Relaxed structures: GeSiCSn

In GeSiCSn, every Si atom was replaced by Ti or Mo. Each began in the structure of GeSiCSn, and the atoms and the lattice relaxed within its symmetry.

GeSiCSn (Pmm2), unstable to distortion according to a learned potential, relaxed in PBE (CP2K):
{"group": "Pmm2", "cell": {"a": 3.179, "b": 4.029, "c": 5.964}, "sites": [["C", "1d", 0.5, 0.5, 0.5326], ["Ge", "1a", 0, 0, 0.9323], ["Si", "1b", 0, 0.5, 0.6993], ["Sn", "1c", 0.5, 0, 0.3357]]}

GeTiCSn (Pmm2), unstable to distortion according to a learned potential, relaxed in PBEsol (GPAW):
{"group": "Pmm2", "cell": {"a": 3.389, "b": 3.445, "c": 6.468}, "sites": [["C", "1d", 0.5, 0.5, 0.4827], ["Ge", "1a", 0, 0, 0.0095], ["Sn", "1b", 0, 0.5, 0.6841], ["Ti", "1c", 0.5, 0, 0.3236]]}

GeTiCSn (Pmm2), unstable to distortion according to a learned potential, relaxed in PBE (CP2K):
{"group": "Pmm2", "cell": {"a": 3.482, "b": 3.516, "c": 6.516}, "sites": [["C", "1d", 0.5, 0.5, 0.4791], ["Ge", "1a", 0, 0, 0.0124], ["Sn", "1b", 0, 0.5, 0.6825], ["Ti", "1c", 0.5, 0, 0.326]]}

GeMoCSn (Pmm2), unstable to distortion according to a learned potential, relaxed in PBE (CP2K):
{"group": "Pmm2", "cell": {"a": 3.596, "b": 3.616, "c": 6.148}, "sites": [["C", "1d", 0.5, 0.5, 0.5378], ["Ge", "1a", 0, 0, 0.9646], ["Mo", "1b", 0, 0.5, 0.6779], ["Sn", "1c", 0.5, 0, 0.3197]]}

GeTiCSn (Pmm2), held on the lattice of GeSiCSn, relaxed in PBEsol (GPAW):
{"group": "Pmm2", "cell": {"a": 3.145, "b": 4.048, "c": 5.639}, "sites": [["C", "1d", 0.5, 0.5, 0.4937], ["Ge", "1a", 0, 0, 0.9585], ["Sn", "1c", 0.5, 0, 0.349], ["Ti", "1b", 0, 0.5, 0.6988]]}

GeTiCSn (Pmm2), held on the lattice of GeSiCSn, relaxed in PBE (CP2K):
{"group": "Pmm2", "cell": {"a": 3.179, "b": 4.029, "c": 5.965}, "sites": [["C", "1d", 0.5, 0.5, 0.5036], ["Ge", "1a", 0, 0, 0.9586], ["Sn", "1c", 0.5, 0, 0.3398], ["Ti", "1b", 0, 0.5, 0.6979]]}
